Crystal record: Y3Ni2Cu (P4/mmm)

The starting structure is a calculated one from the Alexandria database (agm002348259).

How was it computed?
Our DFT code relaxed the cell in r2SCAN, with our DFT code's soft PAW datasets, plane waves to 500 eV, Gaussian smearing of 0.1 eV. A copy was also relaxed with the hybrid HSE06 (our DFT code), PBEsol (our DFT code) and the machine-learned potential PET-OMat-S.

Computing times, on virtual CPUs of a shared AMD EPYC server
Method | k-points | One run
r2SCAN (our DFT code) | 11×11×4 | 36 s on 1 CPU
r2SCAN (VASP) | 11×11×4 | not given
PBEsol (our DFT code) | 11×11×4 | 31 s on 1 CPU
SCAN (VASP) | 11×11×4 | not given
TASK (VASP) | 11×11×4 | not given
HSE06 (our DFT code) | 9×9×3 | 33 s on 4 CPUs
PET-OMat-S | n/a | under 1 s on 1 CPU
PBEsol+DMFT (w2dynamics) | 12×12×4 | not given
One run is the wall time to compute the 6-atom cell from scratch, at fixed geometry with those k-points, plus any analysis of its bands, orbitals and charges, which differs between methods. DMFT's k-points and times are for primitive cells, which can have fewer atoms, and one run covers its bands and all the iterations of its loop.

The properties listed below are for a state with no moment on Ni. HSE06 tends to make a metal's bands too wide and its moments too large, so a GGA is often nearer to measurement. The density of states is a broadened average over interpolated bands, and can be 20% or more from the value at the Fermi level itself.

Where are the atoms?
data_Y3Ni2Cu
_symmetry_space_group_name_H-M 'P4/mmm'
_symmetry_Int_Tables_number 123
_cell_length_a 3.396
_cell_length_b 3.396
_cell_length_c 10.228
_cell_angle_alpha 90
_cell_angle_beta 90
_cell_angle_gamma 90
loop_
_atom_site_label
_atom_site_fract_x
_atom_site_fract_y
_atom_site_fract_z
Ni1 0.5 0.5 0.1631
Cu1 0.5 0.5 0.5
Y1 0 0 0
Y2 0 0 0.3266

What is known of its stability?
At 0 K, r2SCAN finds no imaginary vibration at the zone centre.

What does the calculation predict?
Property | r2SCAN | HSE06 | PBEsol | PET-OMat-S
Formation energy (eV/atom) | −0.301 | −0.332 | −0.310 | −0.342
Volume per atom (Å³) | 19.66 | 19.90 | 19.04 | 19.79
Bulk modulus (GPa) | n/a | 79 | 88 | 80
Density of states at E_F (states/eV per atom) | 0.66 | 0.50 | 0.70 | n/a
Shear modulus (GPa) | n/a | n/a | 38 | 32
Debye temperature from elasticity (K) | n/a | n/a | 300 | 280

It has no band gap in r2SCAN, and the states at the Fermi level are mainly Y d and Ni d. It has none in HSE06 either. Dynamical mean-field theory (PBEsol+DMFT in w2dynamics; U = 8.5 eV and J = 0.93 eV on Ni d) describes the paramagnet at 600 K. Such results depend on U and J. The paramagnet is a Fermi liquid. It has a mass enhancement of 1.1 and no large unscreened d moment.